Trigonal LaSn2BiO6 from first principles

LaSn2BiO6 was modelled from LaSn2TaO6 (R-3; itself made from Ba2LaTaO6 by substitution) by replacing Ta by Bi.

Method
Structure relaxed by r2SCAN in the program VASP. Also run on that structure: the hybrid PBE0@PBE (GPAW). Relaxed separately: PBEsol (VASP).

Computing times, on virtual CPUs of a shared Intel Xeon server
Method | k-points | One run
r2SCAN (VASP) | 5×5×5 | not given
r2SCAN (GPAW) | 5×5×5 | 13 min on 8 CPUs
PBEsol (VASP) | 5×5×5 | not given
LAK (VASP) | 5×5×5 | not given
PBE0@PBE (GPAW) | 3×3×3 | 3.2 min on 4 CPUs
One run is the wall time to compute the 10-atom cell from scratch, at fixed geometry with those k-points, plus any analysis of its bands, orbitals and charges, which differs between methods.

A machine-learned potential finds that this structure, once disturbed, distorts and gains at least 11 meV per atom. The PBE0@PBE k-mesh misses a band edge, which was reached by a step of 0.17 eV along the r2SCAN bands. Spin-orbit coupling is left out of the properties listed below, though the crystal holds Bi.

Structure
The crystal is trigonal (R-3). Its primitive cell in POSCAR format:
LaSn2BiO6
1.0
3.211 1.8538 4.6706
-3.211 1.8538 4.6706
0 -3.7077 4.6706
O Sn La Bi
6 2 1 1
Direct
0.6664 0.1889 0.3383
0.1889 0.3383 0.6664
0.3383 0.6664 0.1889
0.3336 0.8111 0.6617
0.6617 0.3336 0.8111
0.8111 0.6617 0.3336
0.7158 0.7158 0.7158
0.2842 0.2842 0.2842
0 0 0
0.5 0.5 0.5

La has 6 O at 2.44 Å; Sn has 3 O at 2.24 Å; Bi has 6 O at 2.12 Å.

Properties
Property | r2SCAN | PBE0@PBE | PBEsol
Band gap (eV) | 1.48 | 2.84 | 1.09
Formation energy (eV/atom) | −1.738 | n/a | −1.667
Volume per atom (Å³) | 16.68 | n/a | 16.36
Harmonic-mean electron mass (m_e) | 0.836 | n/a | 0.991
Harmonic-mean hole mass (m_e) | 1.69 | n/a | 1.83

In r2SCAN the gap is indirect; the valence edge is mainly O p and Sn s; the conduction edge is mainly O p and Bi s. The machine-learned potential SevenNet-0 has no result, as it relaxes the crystal to another structure.